La4Al3FeO12 (Im-3m)

La4Al3FeO12 was modelled from LaAlO3 (Pm-3m) by replacing 25% of the Al by Fe in an ordered pattern.

The geometry is from PBE (VASP, 520 eV cutoff) under symmetry constraints. Values from the machine-learned potential PET-OMat-S follow a separate relaxation.

Computing times, on virtual CPUs of a shared server
Method | k-points | One run
PBE (VASP) | 6×6×6 | 3.3 min on 6 CPUs
PET-OMat-S | n/a | under 1 s on 1 CPU
One run is the wall time to compute the 20-atom cell from scratch, at fixed geometry with those k-points, plus any analysis of its bands, orbitals and charges, which differs between methods.

The density of states is a broadened average over interpolated bands, and can be 20% or more from the value at the Fermi level itself. The orbitals' densities at the program's own Fermi level add up to more than the PBE density of states. Two such values in three are over 10% too low, and some by half. PBE often misses the gap of magnetic compounds like this one. The spins were started parallel, and another order may lie lower.

Formation energy (eV/atom): PBE gives −3.048
Spin moment per atom (μB): PBE gives 0.05
Volume per atom (Å³): PBE gives 11.10, PET-OMat-S gives 11.15
Bulk modulus (GPa): PET-OMat-S gives 178
Density of states within 0.4 eV of E_F (states/eV per atom): PBE gives 0.19

It has no band gap in PBE, and the states at the Fermi level are mainly Fe d.

At 0 K, PET-OMat-S finds it unstable, with imaginary vibration at the zone centre (down to 64i cm⁻¹). Its PBE energy of mixing from LaAlO3 and LaFeO3 in the Pm-3m structure is +30 meV/atom.

The crystal is cubic (Im-3m). Its primitive cell in extended XYZ format, in Å:
20
Lattice="-2.2021 6.2283 0 2.2021 3.1142 -5.3939 -6.6062 0 0" pbc="T T T"
O -3.294 2.329 -4.034
O -1.11 0.785 -1.36
O -1.101 5.45 -4.045
O -5.505 3.893 -1.348
O -1.092 5.443 -1.36
O -3.303 7.007 -4.045
O -3.303 2.336 -1.348
O 1.092 3.899 -4.034
O -5.496 1.57 0
O -1.101 3.114 -2.697
O -3.312 4.658 0
O -5.505 6.228 -2.697
Fe 0 0 0
Al -2.202 1.557 -2.697
Al -4.404 3.114 0
Al 0 4.671 -2.697
La -3.303 0 0
La 1.101 1.557 -2.697
La -1.101 3.114 0
La -3.303 4.671 -2.697